Magnetic moments of K2InFeF6 (Fm-3m)

The starting structure is that of Rb2InAlF6 (Fm-3m), with Al replaced by Fe, and Rb replaced by K.

VASP relaxed the atoms and the lattice in PBE+U, with PBE PAW potentials (F, K_sv, Fe_pv, In_d), a 520 eV cutoff, Gaussian smearing of 0.05 eV, U = 5.3 eV on Fe d and 4×4×4 k-points along the computed cell's own vectors. r2SCAN was run once at that geometry, with no U, from the same starting spins. The spins are collinear and spin–orbit coupling is left out, so no moment has an orbital part. An atom's moment is the part within a sphere round it, so the atoms' moments needn't add up to the cell's. In a test, such moments on V to Ni lay typically 0.2 to 0.4 μB from measured ordered moments. In a test, a search of spin orders like the one below ended with antiparallel spins for three in four known antiferromagnets, and with parallel ones for seven in eight ferromagnets.

Computing times, on virtual CPUs of a shared server
Method | k-points | Work | Runs | Total CPU time
PBE+U (VASP) | 4×4×4 | 1 cell of 20 atoms, relaxed | 12 | 4.3 h
r2SCAN (VASP) | 4×4×4 | 1 cell of 20 atoms, fixed geometry | 1 | 2 h
A total includes any relaxation, mostly from another method's geometry, and further runs for band edges, spin states, other properties or references, whose cells and meshes can differ.

A machine-learned potential finds that the relaxed structure, once disturbed, distorts and gains about 33 meV per atom or more. The PBE+U formation energy is against the pure elements, each relaxed by the same method but with no U on Fe. It includes the fitted corrections of Wang et al. (2021) that the Materials Project uses: −0.462 eV for each F and −2.256 eV for each Fe. In a test on known compounds, such values lay typically 0.05 eV per atom from measured enthalpies, and over 0.18 in one case of ten. It doesn't show whether the crystal is stable against other compounds.

The crystal is cubic (Fm-3m). Its 20-atom cell in JSON:
{"lattice_angstrom": [[0.0, 4.5188, 4.5188], [4.5188, 0.0, 4.5188], [9.0375, 4.5188, -4.5188]], "species": ["F", "F", "F", "F", "F", "F", "F", "F", "F", "F", "F", "F", "K", "K", "K", "K", "Fe", "Fe", "In", "In"], "fractional": [[0.6088, 0.2176, 0.3912], [0.6088, 0.7824, 0.3912], [0.8912, 0.7824, 0.1088], [0.3264, 0.7824, 0.1088], [0.1736, 0.2176, 0.3912], [0.8912, 0.2176, 0.1088], [0.1088, 0.2176, 0.8912], [0.1088, 0.7824, 0.8912], [0.3912, 0.7824, 0.6088], [0.8264, 0.7824, 0.6088], [0.6736, 0.2176, 0.8912], [0.3912, 0.2176, 0.6088], [0.375, 0.25, 0.125], [0.125, 0.75, 0.375], [0.875, 0.25, 0.625], [0.625, 0.75, 0.875], [0.0, 0.0, 0.0], [0.5, 0.0, 0.5], [0.75, 0.5, 0.25], [0.25, 0.5, 0.75]]}

Spin moments in μB, in the same order of atoms:
PBE+U: −0.07 −0.07 0.07 0.07 −0.07 0.07 0.07 0.07 −0.07 −0.07 0.07 −0.07 0.00 0.00 0.00 0.00 4.37 −4.37 0.00 0.00
r2SCAN: 0.09 0.09 −0.09 −0.09 0.09 −0.09 −0.09 −0.09 0.09 0.09 −0.09 0.09 0.00 0.00 0.00 0.00 −4.24 4.23 0.00 0.00

Net spin moment of the 20-atom cell: PBE+U gives 0.00 μB, r2SCAN gives 0.02 μB
Formation energy: PBE+U gives −2.678 eV/atom
Volume: PBE+U gives 18.45 Å³ per atom

In PBE+U the state given has antiparallel spins that cancel, and a gap at the computed k-points. Its spins started with sizes of 5 μB on Fe. The cell was doubled to hold this order. The crystal was first relaxed from a start with parallel spins, and two other patterns of signs were then tried at that geometry. The lower lay 14 meV per atom of Fe below the first state, so it was relaxed in its turn and is the one given. The first had parallel spins, with a net moment of 10.00 μB for this cell. An order that wasn't tried may lie lower. The relaxation kept the symmetry of the atoms and their starting spins. Any distortions of under 0.02 Å were then averaged out.